Relaxed structures: Pt2CuIn

In Pt2CuIn, every Cu atom was replaced by Li, Ag or Ir. Each began in the structure of Pt2CuIn, and the atoms and the lattice relaxed within its symmetry.

Pt2CuIn (P4/mmm), relaxed in PBE (SIESTA):
{"group": "P4/mmm", "cell": {"a": 4.072, "c": 3.862}, "sites": [["Cu", "1a", 0, 0, 0], ["In", "1c", 0.5, 0.5, 0], ["Pt", "2e", 0, 0.5, 0.5]]}

Pt2IrIn (P4/mmm), relaxed in PBE (SIESTA):
{"group": "P4/mmm", "cell": {"a": 3.987, "c": 4.135}, "sites": [["In", "1c", 0.5, 0.5, 0], ["Ir", "1a", 0, 0, 0], ["Pt", "2e", 0, 0.5, 0.5]]}

Pt2LiIn (P4/mmm), held on the lattice of Pt2CuIn, relaxed in PBEsol (VASP):
{"group": "P4/mmm", "cell": {"a": 4.008, "c": 3.779}, "sites": [["In", "1c", 0.5, 0.5, 0], ["Li", "1a", 0, 0, 0], ["Pt", "2e", 0, 0.5, 0.5]]}
